Crystal record: Cd4ZnHgSe6 (Cm)

Cd4ZnHgSe6 was built from Cd2HgSe3 (P3m1; itself made from CdSe by substitution) by replacing 50% of the Hg by Zn in an ordered pattern.

The DFT code relaxed the cell in r2SCAN, with the DFT code's soft PAW datasets, plane waves to 500 eV, Gaussian smearing of 0.02 eV. A copy was also relaxed with the hybrid HSE06 and PBEsol.

Computing times, on virtual CPUs of a shared Intel Xeon server
Method | k-points | One run
r2SCAN | 6×6×6 | 3 min on 6 CPUs
PBEsol | 6×6×6 | 2.6 min on 4 CPUs
r2SCAN+rVV10 | 6×6×6 | 2.3 min on 4 CPUs
HSE06 | 4×4×4 | 2.9 min on 6 CPUs
HISS+SOC | 4×4×4 | 12 min on 16 CPUs
One run is the wall time to compute the 12-atom cell from scratch, at fixed geometry with those k-points, plus any analysis of its bands, orbitals and charges, which differs between methods. Semilocal runs correct the energies, forces and stresses of HSE06 and HISS+SOC for a coarse k-mesh, and a single run's time leaves them out.

Spin-orbit coupling is left out of the properties listed below, though the crystal holds Hg. The HSE06 k-mesh is coarse, which can put its gap about 0.05 eV off.

data_Cd4ZnHgSe6
_symmetry_space_group_name_H-M 'Cm'
_symmetry_Int_Tables_number 8
_cell_length_a 22.284
_cell_length_b 4.279
_cell_length_c 7.434
_cell_angle_alpha 90
_cell_angle_beta 109.4
_cell_angle_gamma 90
loop_
_atom_site_label
_atom_site_fract_x
_atom_site_fract_y
_atom_site_fract_z
Se1 0.9589 0 0.2906
Se2 0.4572 0 0.7906
Se3 0.2843 0 0.9508
Se4 0.7922 0 0.457
Se5 0.1272 0 0.1084
Se6 0.6298 0 0.6493
Cd1 0.0017 0 0.9988
Cd2 0.5028 0 0.5047
Cd3 0.832 0 0.1605
Cd4 0.3315 0 0.6683
Zn1 0.1671 0 0.8342
Hg1 0.6652 0 0.337

Property | r2SCAN | HSE06 | PBEsol
Band gap (eV) | 0.69 | 1.16 | 0.20
Formation energy (eV/atom) | −0.681 | −0.700 | −0.515
Volume per atom (Å³) | 27.86 | 28.03 | 27.20
Bulk modulus (GPa) | n/a | n/a | 53

In r2SCAN the gap is direct in this ordered cell; the valence edge is mainly Se p; the conduction edge is mainly Cd s and Se s. The hybrid HISS+SOC in a DFT program disagrees on the band gap, giving 1.45 eV.

At 0 K, r2SCAN finds no imaginary vibration at the zone centre.